Orthorhombic WRe3B8 from first principles

The starting structure is that of ReB2 (P6_3/mmc), with 1/4 of the Re replaced by W in one ordered arrangement.

How was it computed?
PBEsol: plane-wave DFT (GPAW), gave the structure
PET-OMAD-S: machine-learned potential, relaxed for itself

Computing times, on virtual CPUs of a shared server
Method | k-points | One run
PBEsol (GPAW) | 10×10×10 | 7.8 min on 8 CPUs
PET-OMAD-S | n/a | under 1 s on 1 CPU
One run is the wall time to compute the 12-atom cell from scratch, at fixed geometry with those k-points, plus any analysis of its bands, orbitals and charges, which differs between methods.

The density of states is a broadened average over interpolated bands, and can be 20% or more from the value at the Fermi level itself.

Where are the atoms?
The crystal is orthorhombic (Imm2). Its primitive cell in POSCAR format:
WRe3B8
1.0
-2.8908 0 0
0 0 5.0137
-1.4454 7.5252 2.5068
B W Re
8 1 3
Direct
0.6019 0.2698 0.7962
0.3513 0.6845 0.2974
0.3981 0.066 0.2038
0.1489 0.4826 0.7021
0.1036 0.7686 0.7928
0.8511 0.1848 0.2979
0.8964 0.5615 0.2072
0.6487 0.9819 0.7026
0.5 0.8346 0
0.7494 0.4161 0.5012
0 0.3323 0
0.2506 0.9172 0.4988

What does the calculation predict?
Formation energy (eV/atom): PBEsol gives −0.438, PET-OMAD-S gives −0.447
Volume per atom (Å³): PBEsol gives 9.09, PET-OMAD-S gives 9.07
Bulk modulus (GPa): PET-OMAD-S gives 317
Density of states within 0.4 eV of E_F (states/eV per atom): PBEsol gives 0.26

It has no band gap in PBEsol, and the states at the Fermi level are mainly Re d.

What is known of its stability?
At 0 K, PET-OMAD-S finds no imaginary vibration in a supercell of 48 atoms.